Crystal record: AgF2H (P63/mmc)

This crystal was modelled from LiF2H (P63/mmc) by replacing Li by Ag.

How was it computed?
r2SCAN: meta-GGA DFT (our DFT code), gave the structure
G0W0@PBE: many-body GW (ABINIT), at the r2SCAN geometry
PBEsol: plane-wave DFT (VASP), relaxed for itself

Computing times, on virtual CPUs of a shared AMD EPYC server
Method | k-points | One run
r2SCAN (our DFT code) | 9×9×3 | 30 s on 1 CPU
PBEsol (VASP) | 9×9×3 | not given
rSCAN (Quantum ESPRESSO) | 9×9×3 | not given
HSE06 (VASP) | 5×5×2 | not given
HISS (our DFT code) | 5×5×2 | 42 s on 1 CPU
G0W0@PBE (ABINIT) | 4×4×1 | not given
QSGW (VASP) | 4×4×1 | not given
RPA@r2SCAN (VASP) | n/a | not given
QSGW+BSE (VASP) | 7×7×2 | not given
One run is the wall time to compute the 8-atom cell from scratch, at fixed geometry with those k-points, plus any analysis of its bands, orbitals and charges, which differs between methods. The time of a method with +BSE in its name includes its semilocal bands and screening, but not the run whose gap it borrows. The RPA's time for a cell covers about twenty starts of its program, on the primitive cell and several k-meshes, which count as one run.

The G0W0@PBE gap is rough, as its k-mesh is coarse.

What does the calculation predict?
Method | Band gap (eV) | Formation energy (eV/atom) | Volume per atom (Å³) | Mean static permittivity
r2SCAN | 2.01 | −1.401 | 13.98 | 10.8
G0W0@PBE | 4.86 | n/a | n/a | n/a
PBEsol | 1.40 | −1.275 | 13.81 | 7.3

In r2SCAN the gap is direct; the valence edge is mainly Ag d and F p; the conduction edge is mainly Ag s. QSGW tends to overestimate gaps. The self-consistent QSGW in the program VASP gives a band gap of 6.76 eV. TM in the program VASP has no result, as it relaxes the crystal to another structure. Excitons were added by the Bethe-Salpeter equation (QSGW+BSE, in VASP), on r2SCAN bands moved rigidly to the gap of QSGW. In tests, such excitons' binding energies lay 10 to 90% above those of published calculations. The ions are held still. In a polar crystal their screening weakens the real binding, at times severalfold if it is well under 1 eV. The equation's k-mesh and limited bands can put its refractive index 5% off, or 10% near the absorption edge. Too narrow a borrowed gap puts the excitons too low by as much, and an index too high. In QSGW+BSE, the lowest direct exciton's binding energy is 1.73 eV and the mean refractive index at 589 nm is 1.44. The binding energy counts from the smallest direct gap, and that exciton is dark or weak.

What is known of its stability?
At 0 K, r2SCAN finds no imaginary vibration at the zone centre. The RPA's numerical error is about 5 meV per atom in a crystal with a clear gap and 15 in one without, or at times three times that, so it doesn't resolve smaller differences. In RPA@r2SCAN (VASP), at the r2SCAN geometry, this crystal's formation energy from the elements is −1.314 eV/atom.

Where are the atoms?
The crystal is hexagonal (P63/mmc). Its primitive cell in JSON:
{"lattice_angstrom": [[3.7117, 0.0, 0.0], [-1.8558, 3.2144, 0.0], [0.0, 0.0, 9.3714]], "species": ["H", "H", "Ag", "Ag", "F", "F", "F", "F"], "fractional": [[0.3333, 0.6667, 0.25], [0.6667, 0.3333, 0.75], [0.0, 0.0, 0.0], [0.0, 0.0, 0.5], [0.3333, 0.6667, 0.1289], [0.6667, 0.3333, 0.8711], [0.6667, 0.3333, 0.6289], [0.3333, 0.6667, 0.3711]]}